Relaxed structures: Na2BeGeSe3S

Biaxial strain was applied to Na2BeGeSe3S in the (001) plane. Positive strain is tensile. Indices refer to the conventional cell of the ordered crystal (P1). On the tetragonal axes of the simpler crystal in which S and Se aren't told apart, (001) is of the type {101}. The atoms and the rest of the lattice relaxed, so that the only stress is the imposed one.

Na2BeGeSe3S (P1), relaxed in r2SCAN (doubtful: two programs disagree under PBEsol):
8
Lattice="0.3753 3.6776 5.3479 -6.358 -0.0018 0.0017 2.8837 -5.5178 -0.1076" pbc="T T T"
Se -0.893 -4.55 0.714
Na -3.232 -1.953 1.301
Se -0.539 -1.488 2.289
Be -0.049 -3.644 2.61
S -0.96 1.953 3.409
Ge 0.083 0.055 3.968
Se -3.986 0.596 4.232
Na -5.811 3.5 5.119

Na2BeGeSe3S (P1), -1.5% biaxial strain in the (001) plane, relaxed in r2SCAN:
8
Lattice="0.3028 3.5923 5.3551 -6.2062 0.0474 0.0433 2.8589 -5.5254 -0.0484" pbc="T T T"
Se -0.793 -4.573 0.73
Na -3.262 -1.885 1.437
Se -0.509 -1.556 2.314
Be -0.008 -3.689 2.662
S -0.908 1.891 3.406
Ge 0.085 -0.017 3.996
Se -3.842 0.566 4.256
Na 0.314 3.492 5.255

Na2BeGeSe3S (P1), -1.5% biaxial strain in the (001) plane, relaxed in PBEsol:
8
Lattice="0.4 3.5698 5.3206 -6.1525 -0.0043 -0.0379 2.788 -5.4817 0.0016" pbc="T T T"
Se -0.842 -4.546 0.763
Na -3.215 -1.926 1.372
Se -0.489 -1.559 2.296
Be -0.008 -3.676 2.656
S -0.867 1.889 3.386
Ge 0.128 -0.024 3.982
Se -3.745 0.52 4.177
Na -5.697 3.439 5.146

Na2BeGeSe3S (P1), -0.75% biaxial strain in the (001) plane, relaxed in r2SCAN:
8
Lattice="0.2958 3.625 5.3315 -6.2538 0.0478 0.0534 2.8811 -5.5675 -0.0595" pbc="T T T"
Se -0.803 -4.603 0.725
Na -3.282 -1.889 1.437
Se -0.51 -1.57 2.3
Be -0.014 -3.715 2.649
S -0.926 1.897 3.39
Ge 0.078 -0.012 3.972
Se -3.891 0.574 4.246
Na -5.939 3.575 5.276

Na2BeGeSe3S (P1), -0.75% biaxial strain in the (001) plane, relaxed in PBEsol:
8
Lattice="0.3911 3.5994 5.2945 -6.1996 -0.0043 -0.0264 2.8096 -5.5234 -0.007" pbc="T T T"
Se -0.848 -4.577 0.759
Na -3.238 -1.929 1.376
Se -0.492 -1.576 2.282
Be -0.015 -3.703 2.647
S -0.885 1.893 3.369
Ge 0.12 -0.02 3.956
Se -3.793 0.523 4.165
Na -5.749 3.473 5.125

Na2BeGeSe3S (P1), +0.75% biaxial strain in the (001) plane, relaxed in r2SCAN:
8
Lattice="0.2838 3.693 5.292 -6.3486 0.0488 0.0757 2.9247 -5.6519 -0.0846" pbc="T T T"
Se -0.822 -4.658 0.716
Na -3.318 -1.899 1.431
Se -0.514 -1.595 2.279
Be -2.95 1.887 2.711
S -0.96 1.911 3.361
Ge 0.065 0.001 3.93
Se -3.987 0.589 4.231
Na -6.032 3.646 5.242

Na2BeGeSe3S (P1), +0.75% biaxial strain in the (001) plane, relaxed in PBEsol:
8
Lattice="0.371 3.6535 5.2408 -6.2932 -0.0044 0.0041 2.852 -5.6069 -0.021" pbc="T T T"
Se -0.86 -4.639 0.751
Na -3.287 -1.934 1.391
Se -0.494 -1.617 2.257
Be -2.879 1.844 2.652
S -0.918 1.895 3.33
Ge 0.106 -0.019 3.906
Se -3.889 0.526 4.144
Na -5.872 3.544 5.109

Na2BeGeSe3S (P1), +1.5% biaxial strain in the (001) plane, relaxed in r2SCAN (doubtful: two programs disagree under PBEsol):
8
Lattice="0.2737 3.7218 5.2711 -6.396 0.0491 0.0917 2.9467 -5.6939 -0.0941" pbc="T T T"
Se -0.827 -4.689 0.712
Na -3.343 -1.904 1.438
Se -0.516 -1.612 2.268
Be -2.977 1.9 2.712
S -0.977 1.914 3.347
Ge 0.058 0.003 3.909
Se -4.035 0.593 4.224
Na -6.093 3.682 5.24

Na2BeGeSe3S (P1), +1.5% biaxial strain in the (001) plane, relaxed in PBEsol (doubtful: two programs disagree under PBEsol):
8
Lattice="0.3664 3.6904 5.2236 -6.3401 -0.0044 0.013 2.8733 -5.6486 -0.0358" pbc="T T T"
Se -0.872 -4.664 0.747
Na -3.3 -1.942 1.378
Se -0.497 -1.627 2.247
Be -2.907 1.864 2.657
S -0.934 1.906 3.316
Ge 0.098 -0.009 3.886
Se -3.937 0.535 4.136
Na -5.912 3.578 5.089

Na2BeGeSe3S (P1), +1.5% biaxial strain in the (001) plane, other dimensions held, relaxed in r2SCAN:
8
Lattice="0.2902 3.7027 5.3031 -6.3958 0.0491 0.0716 2.9463 -5.6938 -0.0645" pbc="T T T"
Se -0.818 -4.687 0.723
Na -3.345 -1.914 1.45
Se -0.502 -1.624 2.297
Be -2.964 1.888 2.713
S -0.966 1.899 3.369
Ge 0.071 -0.012 3.943
Se -4.02 0.581 4.23
Na -6.093 3.67 5.267

Na2BeGeSe3S (P1), +1.5% biaxial strain in the (001) plane, other dimensions held, relaxed in PBEsol:
8
Lattice="0.3821 3.6679 5.2562 -6.3401 -0.0044 -0.0059 2.8733 -5.6486 -0.003" pbc="T T T"
Se -0.861 -4.663 0.76
Na -3.304 -1.954 1.396
Se -0.483 -1.641 2.278
Be -2.893 1.85 2.657
S -0.924 1.887 3.34
Ge 0.111 -0.026 3.923
Se -3.922 0.522 4.142
Na -5.917 3.565 5.121
